Relaxed structures from a DFT study of interstitial F in BP (F-43m)

They can include metastable forms and reference structures, such as a clean host or a free molecule. Learned potentials proposed many of the starting structures, and made any amorphous part.

A periodic cell (B27FP27, charge -1), relaxed in r2SCAN:
55
Lattice="-6.8043 0 6.8043 0 6.8043 6.8043 -6.8043 6.8043 0" pbc="T T T"
B -0.01 0.006 0.016
B -2.26 2.26 0.015
B -4.538 4.536 0.07
B -2.252 0.016 2.259
B -0.018 2.249 2.259
B -4.537 2.267 2.276
B -6.807 4.535 2.276
B -2.268 4.536 2.274
B -4.538 6.805 2.276
P -3.401 3.4 3.402
P -5.673 5.67 3.401
P -7.94 7.937 3.392
B -4.535 0.06 4.546
B -6.806 2.267 4.543
B -9.013 4.538 4.546
B -4.537 4.535 4.544
B -0.065 4.533 4.546
B -6.806 6.806 4.544
B -2.269 6.804 4.542
B -4.54 9.012 4.545
B -9.071 9.069 4.545
P -5.671 3.401 5.671
P -7.924 5.671 5.67
P -3.402 5.67 5.671
P -5.671 7.924 5.669
P -10.207 7.952 5.668
P -7.956 10.206 5.671
B -6.806 4.536 6.814
B -9.075 6.801 6.811
B -4.538 6.804 6.814
B -11.341 9.07 6.814
B -6.803 9.074 6.81
B -9.074 11.339 6.816
P -7.94 3.392 7.935
P -5.67 5.666 7.928
P -12.485 7.935 7.934
P -7.938 7.938 7.941
P -3.394 7.94 7.934
P -10.21 10.207 7.928
P -7.938 12.483 7.935
P -10.208 5.669 7.952
P -5.671 10.207 7.952
B -4.538 4.535 9.023
B -6.801 6.798 9.086
B -9.078 9.076 9.085
P -7.952 5.667 10.206
P -10.21 7.927 10.207
P -5.669 7.949 10.207
P -12.517 10.166 10.171
P -7.929 10.207 10.207
P -10.169 12.512 10.172
F -11.346 11.346 11.311
P -7.939 7.936 12.482
P -10.18 10.178 12.505
P -12.505 12.5 12.504

A periodic cell (B27FP27, charge +1), relaxed in r2SCAN:
55
Lattice="-6.8043 0 6.8043 0 6.8043 6.8043 -6.8043 6.8043 0" pbc="T T T"
F -6.503 7.136 0.985
B -4.523 2.28 2.262
P -3.391 3.412 3.381
P -5.66 5.721 3.365
P -7.886 7.95 3.366
B -4.536 0.021 4.538
B -6.785 2.266 4.537
B -2.248 2.259 4.499
B -9.048 4.559 4.548
B -4.546 4.553 4.499
B -6.78 6.828 4.531
B -0.011 4.549 4.557
B -2.26 6.79 4.551
P -5.673 3.432 5.648
P -10.174 7.935 5.647
P -7.912 5.695 5.661
P -3.429 5.666 5.65
P -5.653 7.955 5.668
P -7.942 10.181 5.652
B -0.272 6.533 6.587
B -4.512 2.289 6.739
B -9.04 2.276 6.829
B -2.374 4.432 6.752
B -11.331 4.565 6.829
B -6.782 4.564 6.806
B -9.045 6.824 6.806
B -4.526 6.818 6.807
B -6.791 9.082 6.807
P -7.894 3.429 7.939
P -10.178 5.709 7.938
P -5.655 5.693 7.939
P -3.389 7.948 7.93
P -7.917 7.953 7.938
P -5.66 10.217 7.929
P -8.104 12.307 7.899
P -10.223 10.191 7.995
P -12.118 8.293 8.22
B -2.25 6.809 9.048
B -6.801 11.357 9.046
B -9.055 4.551 9.073
B -4.527 4.582 9.107
B -6.792 6.817 9.081
B -9.028 9.082 9.105
B -11.214 6.867 9.152
B -13.54 9.203 9.156
P -7.926 5.681 10.203
P -5.656 7.952 10.194
P -7.906 10.232 10.213
P -10.179 12.507 10.215
P -10.126 7.973 10.28
P -12.44 10.291 10.284
B -11.307 9.106 11.385
P -7.966 7.949 12.434
P -12.459 12.452 12.44
P -10.172 10.238 12.502

A periodic cell (B27FP27, atomic moments summing to 0.5 μB), relaxed in r2SCAN:
55
Lattice="-6.8043 0 6.8043 0 6.8043 6.8043 -6.8043 6.8043 0" pbc="T T T"
F -6.464 7.174 0.97
B -4.526 2.277 2.261
P -3.393 3.41 3.384
P -5.663 5.706 3.365
P -7.903 7.946 3.366
B -4.533 0.011 4.533
B -6.795 2.27 4.533
B -2.257 2.252 4.507
B -4.553 4.546 4.506
B -9.052 4.555 4.542
B -6.787 6.822 4.528
B -2.26 6.799 4.551
B -6.807 11.352 4.558
P -3.424 5.663 5.648
P -7.944 10.186 5.649
P -5.671 3.416 5.651
P -7.919 5.689 5.66
P -10.191 7.939 5.65
P -5.656 7.952 5.664
B -0.233 6.57 6.615
B -4.505 2.299 6.746
B -9.041 2.274 6.825
B -2.349 4.452 6.759
B -11.332 4.565 6.825
B -6.787 4.552 6.806
B -9.056 6.82 6.804
B -4.53 6.811 6.802
B -6.796 9.077 6.802
P -7.897 3.416 7.948
P -10.192 5.709 7.947
P -5.655 5.683 7.936
P -3.392 7.944 7.925
P -7.925 7.952 7.935
P -5.663 10.215 7.925
P -8.079 12.33 7.884
P -10.22 10.194 7.952
P -12.013 8.403 8.348
B -2.251 6.804 9.044
B -6.804 11.355 9.043
B -9.058 4.55 9.07
B -6.794 6.815 9.075
B -9.042 9.085 9.091
B -11.328 11.371 9.093
B -11.231 6.84 9.167
B -13.57 9.187 9.172
P -7.927 5.68 10.203
P -5.659 7.949 10.196
P -7.915 10.227 10.199
P -10.185 12.498 10.201
P -10.137 7.964 10.27
P -12.449 10.279 10.273
B -11.312 9.101 11.381
P -7.962 7.946 12.433
P -12.462 12.455 12.438
P -10.177 10.233 12.497

A periodic cell (B27FP27, charge +1), relaxed in r2SCAN:
55
Lattice="-6.8043 0 6.8043 0 6.8043 6.8043 -6.8043 6.8043 0" pbc="T T T"
B -2.276 2.258 0.03
B -4.547 4.527 0.031
B -4.538 2.266 2.287
B -4.541 6.772 2.33
B -6.838 9.068 2.329
P -3.386 3.419 3.373
P -5.7 5.647 3.416
P -7.962 7.906 3.417
B -2.209 2.3 4.484
B -4.507 4.595 4.484
B -6.78 2.265 4.58
B -9.087 4.521 4.57
B -11.345 6.827 4.578
B -6.817 6.79 4.568
B -2.256 6.811 4.563
B -4.545 9.064 4.57
B -6.798 11.353 4.563
P -5.634 3.524 5.576
P -10.085 7.97 5.573
P -7.95 5.659 5.692
P -3.404 5.683 5.67
P -5.68 7.929 5.688
P -7.926 10.206 5.672
B -4.278 2.524 6.53
B -6.782 4.536 6.817
B -2.31 4.495 6.798
B -9.073 6.825 6.819
B -4.542 6.799 6.824
B -6.811 9.066 6.824
F -12.101 8.309 6.936
B -6.945 13.466 6.896
P -7.928 3.389 7.934
P -10.22 5.68 7.935
P -5.673 5.672 7.955
P -7.937 7.934 7.956
P -3.414 7.929 7.955
P -10.208 10.205 7.973
P -5.681 10.194 7.956
P -8.048 12.365 7.979
P -12.786 7.628 8.273
B -9.056 4.553 9.069
B -6.8 6.808 9.1
B -9.081 9.046 9.098
B -11.366 11.332 9.098
B -6.835 11.297 9.105
B -9.117 13.578 9.105
P -7.932 5.677 10.22
P -10.22 7.936 10.235
P -5.667 7.942 10.228
P -12.478 10.193 10.235
P -7.954 10.172 10.246
P -10.239 12.459 10.246
P -7.936 7.929 12.525
P -10.216 10.196 12.503
P -12.485 12.476 12.527

A periodic cell (B27FP27, charge +1), relaxed in r2SCAN:
55
Lattice="-6.8043 0 6.8043 0 6.8043 6.8043 -6.8043 6.8043 0" pbc="T T T"
B -0.066 2.219 2.225
B -2.285 4.519 2.256
B -9.021 6.832 2.285
B -4.555 6.79 2.259
P -3.413 3.393 3.39
P -5.682 5.66 3.391
P -7.928 7.963 3.416
B -4.558 4.516 4.525
B -6.803 6.801 4.536
B -2.285 6.778 4.522
B -4.554 9.051 4.511
B -2.27 2.298 4.557
B -11.291 6.907 4.661
P -5.702 3.375 5.632
P -3.422 5.648 5.648
P -7.964 5.687 5.653
P -5.672 7.927 5.666
P -10.2 8.019 5.745
P -7.931 10.226 5.673
B -6.917 4.475 6.708
B -4.576 2.275 6.816
B -2.29 4.543 6.808
B -4.568 6.749 6.794
B -9.083 6.812 6.827
B -0.013 6.778 6.788
B -2.318 9.019 6.784
B -6.807 9.067 6.804
B -4.545 11.327 6.803
P -5.832 5.609 7.771
P -8.004 3.363 7.897
P -10.222 5.658 7.929
P -12.5 7.912 7.92
P -7.937 7.935 7.94
P -3.44 7.893 7.947
P -10.22 10.173 7.903
P -5.674 10.192 7.933
P -7.94 12.455 7.94
B -4.856 4.265 8.784
B -6.811 6.761 9.054
B -9.096 9.058 9.075
B -4.545 9.055 9.076
B -6.808 11.323 9.072
F -4.385 5.381 9.634
P -7.951 5.649 10.184
P -10.223 7.915 10.191
P -5.652 7.905 10.197
P -12.574 10.099 10.169
P -7.944 10.186 10.185
P -9.903 12.753 10.514
B -6.797 4.535 11.316
B -6.817 9.031 11.321
B -9.064 11.304 11.35
P -7.958 7.906 12.451
P -10.241 10.192 12.454
P -12.451 12.467 12.459

A periodic cell (B27FP27, atomic moments summing to 0.5 μB), relaxed in r2SCAN:
55
Lattice="-6.8043 0 6.8043 0 6.8043 6.8043 -6.8043 6.8043 0" pbc="T T T"
B -6.761 4.518 2.302
B -2.264 4.506 2.272
B -9.056 6.78 2.285
B -6.8 9.032 2.26
P -3.394 3.369 3.4
P -5.633 5.66 3.412
P -7.928 7.914 3.405
B -2.269 6.776 4.539
B -9.092 9.023 4.543
B -4.524 9.044 4.548
B -6.816 11.272 4.531
B -6.762 2.221 4.578
B -9.044 4.511 4.581
B -4.509 4.505 4.553
B -6.788 6.783 4.551
P -10.233 7.787 5.544
P -5.665 3.381 5.662
P -3.386 5.645 5.682
P -7.921 5.657 5.692
P -5.658 7.913 5.679
P -7.949 10.156 5.68
B -4.728 1.98 6.585
B -6.789 4.503 6.825
B -9.084 6.79 6.809
B -4.524 6.776 6.819
B -6.796 9.046 6.822
B -2.261 9.036 6.813
B -4.531 11.301 6.811
B -9.008 11.365 6.804
B -6.823 13.528 6.78
F -10.5 9.233 7.473
P -7.933 3.368 7.938
P -10.204 5.637 7.931
P -5.653 5.638 7.945
P -12.555 7.821 7.911
P -3.386 7.906 7.945
P -5.659 10.176 7.945
P -7.941 7.936 7.956
P -7.898 12.461 7.954
P -9.767 10.619 8.382
B -11.32 6.794 9.063
B -6.808 6.773 9.073
B -4.527 9.037 9.081
B -11.353 11.338 9.124
B -8.941 9.075 9.223
P -7.936 5.634 10.207
P -10.183 7.938 10.205
P -5.662 7.893 10.195
P -12.463 10.156 10.193
P -10.178 12.43 10.211
P -7.836 10.194 10.3
B -11.357 13.497 11.289
P -7.936 7.9 12.474
P -10.192 10.175 12.48
P -12.481 12.4 12.453

A periodic cell (B27FP27, atomic moments summing to 0.5 μB), relaxed in r2SCAN:
55
Lattice="-6.8043 0 6.8043 0 6.8043 6.8043 -6.8043 6.8043 0" pbc="T T T"
B -4.538 2.314 2.242
B -6.814 4.526 2.323
B -2.358 0.021 2.353
P -3.411 3.446 3.386
P -5.697 5.712 3.383
P -7.962 7.954 3.386
B -4.533 0.056 4.508
B -2.269 2.313 4.528
B -6.8 2.365 4.48
B -4.537 4.597 4.526
B -6.824 6.839 4.535
B -4.563 9.103 4.542
B -9.101 4.565 4.561
P -5.678 3.463 5.643
P -10.213 7.984 5.648
P -7.961 5.707 5.664
P -3.403 5.709 5.68
P -5.691 7.969 5.669
P -7.962 10.251 5.682
B -6.601 0.285 6.538
B -9.067 2.299 6.796
B -4.553 2.313 6.776
B -2.38 4.476 6.817
B -11.367 4.591 6.801
B -6.819 4.579 6.798
B -9.09 6.847 6.799
B -4.55 6.837 6.809
B -6.826 9.109 6.806
F -7.568 13.113 7.224
P -7.951 3.443 7.925
P -10.223 5.711 7.924
P -5.689 5.703 7.933
P -12.447 8.026 7.908
P -7.963 7.975 7.933
P -3.397 7.953 7.93
P -10.287 10.187 7.941
P -5.702 10.257 7.926
P -8.399 12.053 8.386
B -6.835 2.294 9.059
B -9.085 4.58 9.066
B -4.584 4.558 9.089
B -11.365 6.838 9.056
B -6.819 6.847 9.067
B -9.107 9.087 9.083
P -7.951 5.715 10.196
P -10.235 7.957 10.206
P -5.676 7.994 10.172
P -12.519 10.231 10.209
P -7.968 10.234 10.209
P -10.267 12.5 10.241
B -9.066 6.85 11.345
B -6.829 4.591 11.35
P -7.922 8.086 12.357
P -12.426 12.536 12.394
P -10.232 10.236 12.481

A periodic cell (B64FP64, charge -1), relaxed in r2SCAN:
129
Lattice="-9.0723 0 9.0723 0 9.0723 9.0723 -9.0723 9.0723 0" pbc="T T T"
B -0.018 0.018 0.018
B -4.52 4.518 0.018
B -6.805 6.804 0.064
P -3.401 3.401 3.402
P -5.668 5.668 3.4
P -7.939 7.939 3.401
P -10.206 10.206 3.402
B -4.517 0.019 4.517
B -9.071 4.538 4.537
B -4.536 4.536 4.537
B -0.019 4.518 4.517
B -6.803 6.803 4.534
B -9.072 9.071 4.537
B -4.538 9.071 4.537
B -11.34 11.34 4.541
P -5.668 3.4 5.669
P -7.936 5.672 5.673
P -3.399 5.668 5.668
P -10.208 7.939 5.67
P -5.672 7.936 5.673
P -12.471 10.209 5.662
P -7.94 10.208 5.669
P -10.208 12.471 5.662
B -6.803 0.072 6.803
B -6.803 4.534 6.804
B -13.54 6.806 6.801
B -9.075 6.804 6.805
B -4.534 6.803 6.803
B -0.069 6.804 6.803
B -11.339 9.078 6.805
B -6.805 9.074 6.805
B -13.603 11.343 6.805
B -9.079 11.338 6.805
B -6.805 13.542 6.804
B -11.343 13.602 6.805
P -7.939 3.401 7.94
P -10.209 5.668 7.94
P -5.671 5.671 7.937
P -12.457 7.938 7.939
P -7.938 7.936 7.938
P -3.4 7.938 7.939
P -14.742 10.225 7.94
P -10.206 10.205 7.935
P -5.67 10.207 7.94
P -12.475 12.474 7.934
P -7.94 12.457 7.939
P -10.224 14.741 7.938
B -9.073 4.535 9.072
B -4.536 4.536 9.071
B -11.338 6.806 9.079
B -6.805 6.803 9.074
B -13.611 9.071 9.068
B -9.073 9.072 9.072
B -4.535 9.072 9.071
B -15.876 11.345 9.079
B -11.341 11.34 9.07
B -6.806 11.338 9.078
B -9.071 13.611 9.069
B -11.343 15.875 9.077
P -10.208 3.4 10.208
P -12.473 5.664 10.208
P -7.941 5.668 10.208
P -14.741 7.939 10.22
P -10.206 7.936 10.206
P -5.669 7.939 10.206
P -17.017 10.207 10.209
P -12.476 10.206 10.206
P -7.936 10.206 10.205
P -3.4 10.206 10.208
P -14.745 12.476 10.206
P -10.206 12.475 10.204
P -5.665 12.471 10.21
P -12.475 14.745 10.205
P -7.939 14.741 10.221
P -10.208 17.017 10.208
B -11.342 4.54 11.339
B -13.604 6.806 11.342
B -9.079 6.805 11.337
B -4.53 6.804 11.336
B -15.874 9.077 11.343
B -11.342 9.07 11.341
B -6.804 9.079 11.335
B -18.14 11.339 11.34
B -13.611 11.34 11.341
B -9.071 11.341 11.341
B -4.54 11.341 11.34
B -15.877 13.602 11.337
B -11.339 13.611 11.34
B -6.806 13.604 11.344
B -9.077 15.875 11.343
B -11.339 18.139 11.34
P -10.21 5.663 12.47
P -12.476 7.934 12.476
P -7.939 7.94 12.453
P -14.746 10.205 12.476
P -10.206 10.205 12.474
P -5.663 10.209 12.47
P -17.019 12.471 12.471
P -12.475 12.476 12.474
P -7.935 12.474 12.476
P -14.741 14.741 12.454
P -10.205 14.746 12.476
P -12.471 17.018 12.471
B -6.804 6.804 13.534
B -11.342 6.806 13.603
B -9.07 9.07 13.609
B -15.876 11.338 13.604
B -11.341 11.341 13.609
B -6.805 11.343 13.603
B -13.612 13.611 13.609
B -11.338 15.877 13.603
P -10.223 7.941 14.741
P -12.476 10.206 14.744
P -7.941 10.224 14.74
P -14.741 12.458 14.741
P -10.206 12.475 14.743
P -17.044 14.709 14.706
P -12.457 14.74 14.74
P -14.709 17.045 14.705
B -11.345 9.078 15.875
B -13.604 11.337 15.876
B -9.078 11.345 15.875
B -11.337 13.603 15.875
F -15.878 15.883 15.865
P -10.209 10.209 17.016
P -12.472 12.472 17.016
P -14.707 14.709 17.042
P -17.045 17.047 17.042
B -11.341 11.34 18.139

A periodic cell (B64FP64, charge +1), relaxed in r2SCAN:
129
Lattice="-9.0723 0 9.0723 0 9.0723 9.0723 -9.0723 9.0723 0" pbc="T T T"
B -2.255 2.252 0.02
B -4.534 4.539 0.013
B -6.821 6.817 0.018
F -8.742 9.439 0.939
B -2.264 4.534 2.274
B -4.54 6.809 2.273
P -3.403 3.397 3.398
P -5.678 5.67 3.397
P -7.946 7.97 3.385
P -10.178 10.203 3.389
B -2.264 2.26 4.521
B -4.545 4.531 4.53
B -11.337 6.808 4.54
B -6.817 6.811 4.517
B -2.281 6.794 4.533
B -9.066 9.081 4.541
B -4.511 9.064 4.577
B -6.783 11.364 4.587
B -9.082 13.638 4.579
P -5.677 3.397 5.667
P -7.946 5.674 5.664
P -3.416 5.658 5.665
P -10.204 7.941 5.672
P -5.685 7.933 5.668
P -12.472 10.2 5.665
P -7.935 10.211 5.684
P -10.211 12.463 5.67
B -4.543 2.259 6.798
B -11.334 4.537 6.816
B -6.816 4.53 6.798
B -2.289 4.509 6.791
B -13.607 6.81 6.816
B -9.071 6.807 6.805
B -4.567 6.783 6.791
B -0.03 6.767 6.782
B -2.31 9.042 6.779
B -11.338 9.074 6.805
B -6.806 9.071 6.811
B -9.075 11.341 6.811
B -4.524 11.341 6.83
B -6.806 13.621 6.828
P -7.951 3.405 7.944
P -10.203 5.676 7.943
P -5.69 5.656 7.941
P -12.469 7.941 7.943
P -7.941 7.938 7.943
P -3.447 7.908 7.924
P -14.738 10.195 7.942
P -10.207 10.204 7.943
P -5.673 10.205 7.945
P -12.487 12.456 7.939
P -7.941 12.473 7.945
P -10.236 14.701 7.925
B -0.29 8.785 8.831
B -2.384 6.689 9.033
B -6.774 2.298 9.054
B -9.068 4.546 9.079
B -4.562 4.511 9.067
B -11.338 6.806 9.079
B -6.809 6.802 9.077
B -13.599 9.077 9.079
B -9.074 9.072 9.077
B -4.546 9.063 9.072
B -11.343 11.338 9.076
B -6.807 11.339 9.078
B -9.083 13.6 9.072
P -10.375 16.843 10.15
P -10.178 3.409 10.217
P -12.472 5.673 10.213
P -7.937 5.678 10.218
P -10.206 7.939 10.213
P -5.676 7.934 10.212
P -14.737 7.965 10.215
P -12.467 10.208 10.217
P -7.94 10.204 10.211
P -3.409 10.196 10.205
P -10.211 12.47 10.211
P -5.672 12.473 10.21
P -12.53 14.688 10.213
P -7.948 14.737 10.204
P -14.724 12.494 10.255
P -16.675 10.545 10.517
B -9.075 6.806 11.35
B -4.54 6.803 11.345
B -11.34 9.071 11.349
B -6.807 9.071 11.345
B -2.269 9.054 11.311
B -9.075 11.338 11.344
B -4.538 11.337 11.34
B -11.343 13.605 11.345
B -6.81 13.608 11.339
B -9.092 15.877 11.309
B -15.759 9.13 11.437
B -13.578 11.348 11.373
B -18.087 11.463 11.444
B -15.87 13.64 11.374
P -10.207 5.67 12.482
P -12.476 7.938 12.482
P -7.94 7.938 12.481
P -10.207 10.205 12.481
P -5.672 10.204 12.475
P -12.456 12.483 12.499
P -7.941 12.473 12.474
P -10.207 14.745 12.476
P -14.733 14.761 12.499
P -12.472 17.01 12.477
P -14.663 10.235 12.568
P -16.984 12.558 12.571
B -9.078 9.067 13.611
B -4.538 9.072 13.608
B -11.334 11.335 13.625
B -6.809 11.337 13.607
B -13.601 13.616 13.628
B -9.074 13.608 13.607
B -15.882 15.883 13.625
P -10.22 7.925 14.73
P -7.942 10.202 14.74
P -12.477 10.203 14.756
P -14.725 12.492 14.783
P -10.202 12.476 14.751
P -17.015 14.744 14.757
P -12.468 14.748 14.757
P -14.741 17.014 14.751
B -6.819 9.073 15.879
B -9.073 11.324 15.879
P -10.271 10.189 16.952
P -12.461 12.477 17.032
P -14.74 14.755 17.03
P -17.027 16.953 16.957

A periodic cell (B64FP64, atomic moments summing to 0.5 μB), relaxed in r2SCAN:
129
Lattice="-9.0723 0 9.0723 0 9.0723 9.0723 -9.0723 9.0723 0" pbc="T T T"
B -2.255 2.252 0.017
B -4.532 4.54 0.014
B -6.819 6.816 0.016
F -8.731 9.446 0.949
B -2.263 4.532 2.271
B -4.541 6.808 2.271
P -3.401 3.396 3.401
P -5.677 5.671 3.401
P -7.942 7.961 3.383
P -10.181 10.207 3.384
B -9.075 4.536 4.538
B -4.544 4.528 4.532
B -11.338 6.806 4.542
B -6.821 6.809 4.523
B -2.28 6.794 4.53
B -13.607 9.069 4.538
B -9.067 9.079 4.538
B -11.335 11.326 4.524
B -4.507 9.068 4.579
B -9.077 13.641 4.58
P -5.676 3.396 5.674
P -7.942 5.67 5.668
P -3.414 5.659 5.667
P -10.203 7.941 5.672
P -5.681 7.934 5.667
P -12.474 10.204 5.668
P -7.932 10.213 5.677
P -10.208 12.466 5.668
B -11.336 4.535 6.815
B -6.816 4.53 6.804
B -2.287 4.507 6.793
B -13.609 6.808 6.816
B -9.07 6.806 6.807
B -4.566 6.786 6.792
B -0.023 6.774 6.787
B -2.302 9.048 6.784
B -11.338 9.076 6.806
B -6.806 9.071 6.807
B -13.614 11.33 6.805
B -9.074 11.339 6.808
B -4.525 11.341 6.825
B -6.804 13.619 6.825
P -7.944 3.396 7.945
P -10.203 5.672 7.944
P -5.682 5.657 7.944
P -12.471 7.942 7.943
P -7.938 7.938 7.944
P -3.441 7.911 7.925
P -14.747 10.202 7.947
P -10.206 10.207 7.944
P -5.672 10.204 7.942
P -12.488 12.464 7.946
P -7.94 12.473 7.942
P -10.233 14.705 7.925
B -0.255 8.819 8.877
B -2.372 6.7 9.04
B -6.755 2.319 9.052
B -9.068 4.54 9.08
B -4.543 4.532 9.077
B -11.339 6.805 9.078
B -6.807 6.802 9.077
B -13.604 9.077 9.08
B -9.074 9.07 9.078
B -4.545 9.063 9.071
B -11.344 11.338 9.077
B -6.808 11.337 9.076
B -9.082 13.6 9.072
P -10.363 16.854 10.147
P -10.182 3.401 10.222
P -12.471 5.673 10.217
P -7.935 5.674 10.217
P -10.207 7.937 10.214
P -5.673 7.934 10.213
P -14.744 7.961 10.22
P -12.471 10.21 10.218
P -7.94 10.204 10.211
P -3.409 10.196 10.206
P -14.719 12.498 10.228
P -10.21 12.471 10.213
P -5.672 12.472 10.207
P -12.515 14.701 10.212
P -7.947 14.735 10.205
P -16.561 10.654 10.63
B -9.074 6.804 11.347
B -11.342 9.071 11.347
B -6.808 9.069 11.346
B -2.267 9.054 11.312
B -9.076 11.337 11.346
B -4.538 11.337 11.342
B -11.343 13.606 11.347
B -6.808 13.606 11.342
B -13.611 15.874 11.347
B -9.092 15.876 11.31
B -15.766 9.101 11.441
B -13.584 11.35 11.364
B -18.111 11.456 11.445
B -15.868 13.636 11.364
P -10.205 5.668 12.483
P -12.478 7.939 12.483
P -7.941 7.935 12.482
P -10.21 10.204 12.481
P -5.67 10.201 12.477
P -12.459 12.478 12.494
P -7.942 12.473 12.477
P -10.206 14.746 12.475
P -14.738 14.758 12.494
P -12.47 17.009 12.474
P -14.668 10.221 12.556
P -16.994 12.553 12.559
B -9.078 9.067 13.612
B -11.337 11.335 13.626
B -6.806 11.337 13.609
B -15.857 11.361 13.646
B -13.604 13.613 13.623
B -15.882 15.881 13.626
P -10.22 7.924 14.733
P -7.942 10.202 14.743
P -12.474 10.199 14.758
P -14.73 12.486 14.775
P -10.203 12.473 14.752
P -17.018 14.745 14.761
P -12.47 14.746 14.754
P -14.743 17.014 14.752
B -6.817 9.071 15.883
B -9.075 11.325 15.882
P -10.263 10.186 16.96
P -12.463 12.474 17.032
P -14.741 14.752 17.031
P -17.029 16.958 16.964

A periodic cell (B27FP27, charge -1), relaxed in r2SCAN:
55
Lattice="-6.8043 0 6.8043 0 6.8043 6.8043 -6.8043 6.8043 0" pbc="T T T"
B -4.576 4.557 0.038
B -2.3 2.28 0.067
B -6.672 4.788 2.067
B -4.561 2.288 2.293
B -0.006 2.289 2.285
B -2.28 4.559 2.284
B -9.065 6.808 2.275
P -3.415 3.422 3.411
P -5.638 5.735 3.39
P -7.947 7.952 3.404
B -4.532 0.014 4.538
B -4.548 4.558 4.546
B -6.836 6.798 4.546
B -6.769 2.271 4.59
B -2.277 2.284 4.552
B -0.01 4.555 4.555
B -2.297 6.8 4.566
B -4.582 9.063 4.584
B -9.18 4.516 4.683
P -5.679 3.433 5.664
P -7.968 5.652 5.678
P -3.415 5.671 5.681
P -5.715 7.932 5.695
P -10.211 7.954 5.683
P -7.95 10.228 5.683
B -6.816 0.12 6.743
B -4.527 2.319 6.815
B -6.815 4.548 6.827
B -2.255 4.572 6.827
B -9.074 6.814 6.827
B -4.555 6.807 6.831
B -6.835 9.088 6.837
P -7.909 12.63 7.806
P -12.478 7.983 7.924
P -5.681 10.226 7.936
P -7.957 3.414 7.958
P -10.227 5.69 7.951
P -5.683 5.678 7.963
P -3.422 7.945 7.971
P -7.966 7.954 7.97
P -10.189 10.225 7.969
B -11.358 6.84 9.074
B -6.824 6.82 9.1
B -9.153 9.011 9.095
B -11.342 11.347 9.101
F -7.76 11.097 9.593
P -7.962 5.685 10.228
P -10.263 7.917 10.227
P -5.69 7.964 10.225
P -12.484 10.214 10.227
P -10.192 12.456 10.237
P -8.467 9.658 10.771
P -7.982 8.006 12.45
P -12.49 12.515 12.475
P -10.292 10.204 12.566

A periodic cell (B27FP27, charge -1), relaxed in r2SCAN:
55
Lattice="-6.8043 0 6.8043 0 6.8043 6.8043 -6.8043 6.8043 0" pbc="T T T"
B -6.755 4.545 2.278
B -9.036 6.822 2.277
P -3.387 3.385 3.385
P -5.626 5.673 3.388
P -7.909 7.951 3.386
B -4.518 4.512 4.532
B -6.776 6.804 4.532
B -2.278 6.786 4.512
B -9.066 9.059 4.535
B -6.794 11.301 4.51
B -9.037 4.542 4.576
P -5.709 3.369 5.588
P -10.206 7.863 5.585
P -3.383 5.645 5.665
P -7.908 5.673 5.681
P -5.644 7.933 5.66
P -7.934 10.198 5.667
B -4.743 2.025 6.575
B -6.768 4.512 6.801
B -0.026 6.745 6.764
B -9.065 6.813 6.8
B -4.51 6.789 6.802
B -6.789 9.069 6.8
B -8.998 11.388 6.783
F -10.814 9.559 7.49
P -7.919 3.385 7.917
P -5.624 5.64 7.937
P -10.193 5.66 7.911
P -12.55 7.829 7.874
P -3.373 7.929 7.928
P -7.939 7.959 7.937
P -5.651 10.205 7.928
P -7.903 12.479 7.934
P -9.627 10.761 8.482
B -11.322 6.804 9.039
B -6.79 6.79 9.044
B -13.575 9.059 9.041
B -9.058 4.523 9.056
B -4.522 9.057 9.061
B -8.987 9.073 9.154
B -11.311 11.399 9.15
P -7.924 5.656 10.183
P -10.19 7.949 10.166
P -5.659 7.917 10.181
P -12.435 10.195 10.165
P -7.89 10.219 10.228
P -10.163 12.49 10.224
B -11.32 9.065 11.327
B -6.813 9.058 11.312
B -11.325 13.564 11.313
P -7.939 7.914 12.441
P -12.47 12.446 12.439
P -10.182 10.202 12.461
B -9.056 9.056 13.593
B -11.33 11.325 13.592
